Computed properties of NaSr2SbO (P4/mmm)

The starting structure is a calculated one from the Alexandria database (agm001618821).

Method
The geometry is from r2SCAN (VASP, 520 eV cutoff) under symmetry constraints. Values from the hybrid HSE06 (VASP) follow a separate relaxation.

Computing times, on virtual CPUs of a shared Intel Xeon server
Method | k-points | One run
r2SCAN (VASP) | 5×5×5 | not given
TASK (GPAW) | 5×5×5 | 1.7 min on 2 CPUs
rSCAN (GPAW) | 5×5×5 | 3.9 min on 2 CPUs
ωB97X (VASP) | 3×3×3 | not given
HSE06 (VASP) | 3×3×3 | not given
One run is the wall time to compute the 5-atom cell from scratch, at fixed geometry with those k-points, plus any analysis of its bands, orbitals and charges, which differs between methods. Semilocal runs correct the energies, forces and stresses of ωB97X (VASP) and HSE06 (VASP) for a coarse k-mesh, and a single run's time leaves them out.

Spin-orbit coupling is left out of the gap, though the crystal holds Sb. A mobility here is the drift mobility that phonons alone allow, with no impurities, defects or alloy disorder; a Hall mobility can be 0.6 to 2 times that. It is from the Boltzmann equation at the r2SCAN geometry, with bands fitted to a separate HSE06 run and spin–orbit coupling added. The phonons and couplings are PBEsol's, as the program for them takes no meta-GGA. The phonons are adjusted to match the speeds of sound and zone-centre vibrations of r2SCAN (VASP), and PBEsol's permittivity is lowered by a rule tuned to measured ones. In tests with r2SCAN the mobility was 0.7 to 1.2 times the highest measured one for the purest crystals (Si, Ge, GaAs and InP). Across 33 crystals this ratio was typically 1.3, as it was with PBEsol, and between 0.8 and 5 in four cases out of five. A change of under about 10% can be numerical. The HSE06 k-mesh is coarse, which can put its gap about 0.05 eV off.

Structure
{"space_group": "P4/mmm (No. 123)", "abc_angstrom": [5.092, 5.092, 4.769], "angles": [90, 90, 90], "sites": [["O", "1b", 0, 0, 0.5], ["Na", "1a", 0, 0, 0], ["Sr", "2e", 0, 0.5, 0.5], ["Sb", "1c", 0.5, 0.5, 0]]}

Properties
Band gap (eV): r2SCAN gives 0.77, HSE06 gives 1.03
Formation energy (eV/atom): r2SCAN gives −1.807, HSE06 gives −1.668
Volume per atom (Å³): r2SCAN gives 24.74, HSE06 gives 24.68
Electron mobility at 300 K (mean over directions), in cm²/(V s): r2SCAN gives 192

In r2SCAN the gap is direct; the valence edge is mainly Sb p; the conduction edge is mainly Sr d. ωB97X typically makes a semiconductor's gap 4.2 eV too wide. The hybrid ωB97X in the program VASP disagrees on the band gap, giving 5.13 eV. TASK in the program GPAW disagrees on the band gap, giving 1.63 eV.

Stability
At 0 K, r2SCAN finds no imaginary vibration at the zone centre.